Relaxed structures: BiSbS3

In a sheet of BiSbS3, every Bi atom was replaced by Sc, As or In. Each began in the structure of BiSbS3, and the atoms and the in-plane lattice relaxed within its symmetry.

A sheet of AsSbS3, unstable to distortion according to a learned potential, relaxed in PBEsol (Quantum ESPRESSO):
5
Lattice="3.7211 0 0 -1.8606 3.2226 0 0 0 19.0086" pbc="T T F"
S 1.861 1.074 6.238
Sb 0 2.148 7.758
S 0 0 9.599
As 1.861 1.074 11.23
S 0 2.148 12.516

A sheet of InSbS3, relaxed in PBEsol (Quantum ESPRESSO):
5
Lattice="3.8439 0 0 -1.922 3.3289 0 0 0 19.2656" pbc="T T F"
S 1.922 1.11 6.45
Sb 0 2.219 7.88
S 0 0 9.664
In 1.922 1.11 11.39
S 0 2.219 12.594

A sheet of InSbS3, held on the lattice of BiSbS3, relaxed in PBEsol (Quantum ESPRESSO):
5
Lattice="3.9282 0 0 -1.9641 3.4019 0 0 0 19.6394" pbc="T T F"
S 1.964 1.134 6.722
Sb 0 2.268 8.103
S 0 0 9.845
In 1.964 1.134 11.548
S 0 2.268 12.705
